Relaxed structures: LaRuCo2

Films of LaRuCo2 with (11-20) faces were cut to different thicknesses. Each has the bulk's composition, and bare surfaces. The in-plane lattice was held at the bulk's, and all atoms relaxed.

The (11-20) surface of LaRuCo2 (R3m), 4.1 Å film, spin-polarized, relaxed in r2SCAN:
8
Lattice="7.0123 -0.0576 0 -1.9784 5.269 0 0 0 15.0647" pbc="T T F"
Co -0.943 2.654 6.422
Co 4.506 0.648 6.469
La 2.399 2.619 6.539
Ru 0.597 4.533 6.607
La 6.894 -0.044 8.526
Ru 5.093 1.869 8.458
Co 3.552 -0.01 8.643
Co 0.011 3.311 8.596

The (11-20) surface of LaRuCo2 (R3m), 4.1 Å film, spin-polarized, relaxed in PBEsol:
8
Lattice="6.8622 -0.0009 0 -1.8945 5.1438 0 0 0 15.0647" pbc="T T F"
Ru 0.573 4.451 6.497
Co 4.441 0.677 6.584
La 2.449 2.602 6.615
Co 5.902 2.557 6.563
La 6.828 0.03 8.45
Co 0.063 3.25 8.48
Co 1.523 5.129 8.502
Ru 4.951 1.878 8.567

The (11-20) surface of LaRuCo2 (R3m), 6.2 Å film, spin-polarized, relaxed in r2SCAN:
12
Lattice="7.0123 -0.0576 0 -1.9784 5.269 0 0 0 17.1294" pbc="T T F"
La 2.412 2.655 6.28
Ru 0.7 4.386 6.437
Co 5.998 2.567 6.494
Co 4.53 0.714 6.589
Co 3.404 0.063 8.565
Ru 4.908 2.033 8.565
Co 0.104 3.247 8.565
La 5.02 5.203 8.565
Co 4.53 0.714 10.541
Co 5.998 2.567 10.635
Ru 0.7 4.386 10.692
La 2.412 2.655 10.849

The (11-20) surface of LaRuCo2 (R3m), 6.2 Å film, spin-polarized, relaxed in PBEsol:
12
Lattice="6.8622 -0.0009 0 -1.8945 5.1438 0 0 0 17.1294" pbc="T T F"
La 2.462 2.64 6.446
Ru 0.574 4.384 6.53
Co 4.386 0.719 6.599
Co -0.908 2.489 6.614
La 0.03 0.035 8.565
Co 3.396 0.03 8.565
Ru 4.776 2.031 8.565
Co 0.172 3.161 8.565
Co 4.386 0.719 10.53
Co -0.908 2.489 10.515
Ru 0.574 4.384 10.599
La 2.462 2.64 10.683

The (11-20) surface of LaRuCo2 (R3m), 8.3 Å film, spin-polarized, relaxed in r2SCAN:
16
Lattice="7.0123 -0.0576 0 -1.9784 5.269 0 0 0 19.1941" pbc="T T F"
La 2.444 2.655 6.294
Co 5.98 2.583 6.482
Ru 0.685 4.395 6.452
Co 4.541 0.709 6.553
La 0 0.016 8.458
Co 3.496 -0.018 8.547
Ru 4.903 1.984 8.564
Co 0.062 3.256 8.554
Co 4.557 0.593 10.64
Co 6.013 2.587 10.647
Ru 0.407 4.648 10.631
La 2.517 2.621 10.737
Co 0.045 3.372 12.641
Co 3.463 -0.023 12.712
Ru 5.18 1.732 12.742
La 6.939 -0.008 12.9

The (11-20) surface of LaRuCo2 (R3m), 8.3 Å film, spin-polarized, relaxed in PBEsol:
16
Lattice="6.8622 -0.0009 0 -1.8945 5.1438 0 0 0 19.1941" pbc="T T F"
La 2.461 2.632 6.484
Ru 0.558 4.408 6.538
Co 4.371 0.707 6.588
Co -0.879 2.475 6.596
La 0.013 0.027 8.475
Ru 4.838 1.964 8.559
Co 0.104 3.22 8.59
Co 1.537 5.143 8.586
Co 4.483 0.648 10.604
Co -0.947 2.571 10.608
Ru 0.46 4.536 10.635
La 2.497 2.598 10.719
Co -0.007 3.28 12.606
Co 1.605 5.047 12.598
La -0.023 0.061 12.71
Ru 4.936 1.836 12.656
